Relaxed structures: MgTiO3

The outermost plane of Mg on both faces of a (0001) film of MgTiO3 was replaced by Ge, Sr or Sn. The film has 20 atoms in its cell. They relaxed, at the in-plane lattice that an earlier step gave it.

A (0001) film of MgTiO3, about 9 Å thick, relaxed in PBEsol (VASP):
20
Lattice="5.0523 0 0 -2.5261 4.3754 0 0 0 21.6392" pbc="T T F"
Mg 0 2.917 7.188
O 3.421 0.196 7.394
O 0.985 1.315 7.394
O 3.172 2.865 7.394
Ti 0 0 8.214
Ti 2.526 1.458 8.719
O 1.575 0.063 9.588
O 4.21 1.333 9.588
O 1.793 2.98 9.588
Mg 0 2.917 10.578
Mg 0 0 11.061
O 0.842 1.584 12.051
O -1.575 2.854 12.051
O 0.733 4.313 12.051
Ti 2.526 1.458 12.92
Ti 0 2.917 13.426
O 1.88 0.052 14.245
O 4.067 1.602 14.245
O 1.631 2.721 14.245
Mg 0 0 14.451

A (0001) film of MgTiO3, about 9 Å thick, with Ge for the outermost Mg, relaxed in PBEsol (VASP):
20
Lattice="5.0523 0 0 -2.5261 4.3754 0 0 0 20.2792" pbc="T T F"
Ge 0 2.917 5.81
O 3.353 0.023 6.789
O 0.869 1.46 6.789
O 3.356 2.892 6.789
Ti 0 0 7.585
Ti 2.526 1.458 8.075
O 1.539 0.127 8.949
O 4.173 1.269 8.949
O 1.867 2.979 8.949
Mg 0 2.917 9.802
Mg 0 0 10.477
O 0.88 1.648 11.331
O -1.539 2.79 11.331
O 0.659 4.313 11.331
Ti 2.526 1.458 12.204
Ti 0 2.917 12.694
O 1.696 0.025 13.49
O 4.183 1.457 13.49
O 1.699 2.894 13.49
Ge 0 0 14.469

A (0001) film of MgTiO3, about 9 Å thick, with Sr for the outermost Mg, relaxed in PBEsol (VASP):
20
Lattice="5.0523 0 0 -2.5261 4.3754 0 0 0 20.2792" pbc="T T F"
Sr 0 2.917 6.017
O 3.609 0.515 6.591
O 1.167 0.993 6.591
O 2.802 2.868 6.591
Ti 0 0 7.595
Ti 2.526 1.458 7.973
O 1.586 0.055 8.898
O 4.211 1.346 8.898
O 1.781 2.974 8.898
Mg 0 2.917 9.875
Mg 0 0 10.404
O 0.841 1.571 11.381
O -1.586 2.862 11.381
O 0.745 4.318 11.381
Ti 2.526 1.458 12.306
Ti 0 2.917 12.684
O 2.25 0.049 13.688
O 3.885 1.924 13.688
O 1.443 2.402 13.688
Sr 0 0 14.263

A (0001) film of MgTiO3, about 9 Å thick, with Sn for the outermost Mg, relaxed in PBEsol (VASP):
20
Lattice="5.0523 0 0 -2.5261 4.3754 0 0 0 20.2792" pbc="T T F"
Sn 0 2.917 5.605
O 3.388 0.106 6.752
O 0.924 1.388 6.752
O 3.266 2.881 6.752
Ti 0 0 7.591
Ti 2.526 1.458 8.064
O 1.546 0.116 8.942
O 4.179 1.281 8.942
O 1.854 2.979 8.942
Mg 0 2.917 9.81
Mg 0 0 10.469
O 0.873 1.636 11.337
O -1.546 2.801 11.337
O 0.672 4.313 11.337
Ti 2.526 1.458 12.215
Ti 0 2.917 12.688
O 1.786 0.036 13.527
O 4.129 1.529 13.527
O 1.664 2.811 13.527
Sn 0 0 14.674
